Crystal record: CsNaLaRuO6 (F-43m)

This crystal was built from K2LaRuO6 (Fm-3m) by replacing K by Cs, then replacing 50% of the Cs by Na in an ordered pattern.

Structure relaxed by r2SCAN in the program VASP. Also run on that structure: RPA@r2SCAN (VASP). Relaxed separately: the machine-learned potential MACE-MPA-0.

Computing times, on virtual CPUs of a shared Intel Xeon server
Method | k-points | One run
r2SCAN (VASP) | 6×6×6 | not given
r2SCAN (GPAW) | 6×6×6 | 2.4 min on 6 CPUs
SCAN+rVV10 (VASP) | 6×6×6 | not given
revTPSS (VASP) | 6×6×6 | not given
RPA@r2SCAN (VASP) | n/a | not given
MACE-MPA-0 | n/a | under 1 s on 1 CPU
PBEsol+DMFT (w2dynamics) | 10×10×10 | not given
One run is the wall time to compute the 10-atom cell from scratch, at fixed geometry with those k-points, plus any analysis of its bands, orbitals and charges, which differs between methods. The RPA's time for a cell covers about twenty starts of its program, on the primitive cell and several k-meshes, which count as one run. DMFT's k-points and times are for primitive cells, which can have fewer atoms, and one run covers its bands and all the iterations of its loop.

The RPA's numerical error is about 5 meV per atom in a crystal with a clear gap and 15 in one without, or at times three times that, so it doesn't resolve smaller differences. The density of states is a broadened average over interpolated bands, and can be 20% or more from the value at the Fermi level itself.

{"space_group": "F-43m (No. 216)", "abc_angstrom": [8.547, 8.547, 8.547], "angles": [90, 90, 90], "sites": [["O", "24f", 0, 0, 0.2796], ["Na", "4d", 0.25, 0.25, 0.75], ["Cs", "4c", 0.25, 0.25, 0.25], ["Ru", "4b", 0, 0, 0.5], ["La", "4a", 0, 0, 0]]}

Method | Formation energy (eV/atom) | Volume per atom (Å³) | Density of states at E_F (states/eV per atom)
r2SCAN | −1.825 | 15.61 | 0.54
RPA@r2SCAN | −1.676 | n/a | n/a
MACE-MPA-0 | −1.800 | 16.01 | n/a

It has no band gap in r2SCAN, and the states at the Fermi level are mainly Ru d and O p. The hybrid HSE06 in the program VASP has no result, as it failed a test of convergence. Dynamical mean-field theory (PBEsol+DMFT in w2dynamics; U = 4.8 eV and J = 0.62 eV on Ru d; a static U of 8 eV on O p; no 4f states) describes the paramagnet at 600 K. Such results depend on U and J, and some true Mott insulators stay metals. The paramagnet is a Fermi liquid. It has a mass enhancement of 1.3 and no large unscreened d moment.

At 0 K, MACE-MPA-0 finds it unstable, with imaginary vibration at the zone centre (down to 68i cm⁻¹).